Relaxed structures: Li2TaNbO6

In Li2TaNbO6, every Li atom was replaced by Na or K. Each began in the structure of Li2TaNbO6, and the atoms and the lattice relaxed within its symmetry.

Na2TaNbO6 (P4/m), unstable to distortion according to a learned potential, relaxed in PBE (VASP):
{"group": "P4/m", "cell": {"a": 5.542, "c": 3.985}, "sites": [["Na", "2f", 0, 0.5, 0.5], ["Nb", "1a", 0, 0, 0], ["O", "1b", 0, 0, 0.5], ["O", "1d", 0.5, 0.5, 0.5], ["O", "4j", 0.2023, 0.2972, 0], ["Ta", "1c", 0.5, 0.5, 0]]}

K2TaNbO6 (P4/mmm), relaxed in PBE (VASP):
{"group": "P4/mmm", "cell": {"a": 5.695, "c": 4.027}, "sites": [["K", "2e", 0, 0.5, 0.5], ["Nb", "1a", 0, 0, 0], ["O", "1b", 0, 0, 0.5], ["O", "1d", 0.5, 0.5, 0.5], ["O", "4j", 0.2499, 0.2499, 0], ["Ta", "1c", 0.5, 0.5, 0]]}
